SrPtGe2Si (I4mm)

This crystal was modelled from SrRhGe2Si (I4mm) by replacing Rh by Pt.

How was it computed?
r2SCAN: meta-GGA DFT (our DFT code), gave the structure
PBEsol: plane-wave DFT (our DFT code), relaxed for itself

Computing times, on virtual CPUs of a shared AMD EPYC server
Method | k-points | One run
r2SCAN (our DFT code) | 9×9×9 | 63 s on 1 CPU
PBEsol (our DFT code) | 9×9×9 | 40 s on 1 CPU
r2SCAN+rVV10 (VASP) | 9×9×9 | not given
HSE06 (our DFT code) | 7×7×7 | 58 s on 4 CPUs
HSEsol (our DFT code) | 7×7×7 | 47 s on 4 CPUs
One run is the wall time to compute the 5-atom cell from scratch, at fixed geometry with those k-points, plus any analysis of its bands, orbitals and charges, which differs between methods.

The plasma energy is the unscreened one, from the bands' slopes on the Fermi surface, which was sampled on a fine grid of its own, and not on the k-mesh. It is not the plasmon's energy, which is shifted by transitions between bands. Among metals that have been measured, Drude fits to optical data mostly come within 10% of such values for simple and noble metals. They are up to about 40% lower for transition metals and their compounds, and lower still for strongly correlated ones. The mean over directions is a root mean square. Spin-orbit coupling can matter with Pt: in tests on metals with 5d elements, it lowered the plasma energy by 5% typically and 17% at most. The resistivity is only the part that phonons cause in a perfect, ordered crystal, by the Boltzmann equation with harmonic phonons and no thermal expansion. In tests, half of 74 compounds measured 1.1 to 2 times r2SCAN's value, or 1.2 to 2.1 times PBEsol's, in part from their defects. A quarter measured more, carbides often several times as much, and a few about a third less than was computed. Spin-orbit coupling is left out, and can matter with Pt: in tests with Ta, W, Re, Ir and Pt, leaving it out put the resistivity 4 to 36% low. The mean over directions is the inverse of the mean conductivity, and is near a polycrystal's value.

Where are the atoms?
The crystal is tetragonal (I4mm). Its primitive cell in POSCAR format:
SrPtGe2Si
1.0
0 -4.4707 0
-4.4707 0 0
2.2353 -2.2353 -4.9645
Si Ge Sr Pt
1 2 1 1
Direct
0.6006 0.3994 0.7987
0.7424 0.7576 0.5151
0.2424 0.2576 0.5151
0.9984 0.0016 0.0032
0.3615 0.6385 0.277

What does the calculation predict?
Formation energy (eV/atom): r2SCAN gives −0.661, PBEsol gives −0.688
Volume per atom (Å³): r2SCAN gives 19.84, PBEsol gives 19.49
Resistivity from phonons at 300 K (mean over directions), in μΩ cm: r2SCAN gives 20.0, PBEsol gives 18.0
Drude plasma energy (mean over directions), in eV: r2SCAN gives 5.09, PBEsol gives 4.99

It has no band gap in r2SCAN. It has none in HSE06 or HSEsol either.

What is known of its stability?
At 0 K, r2SCAN finds no imaginary vibration in a supercell of 135 atoms.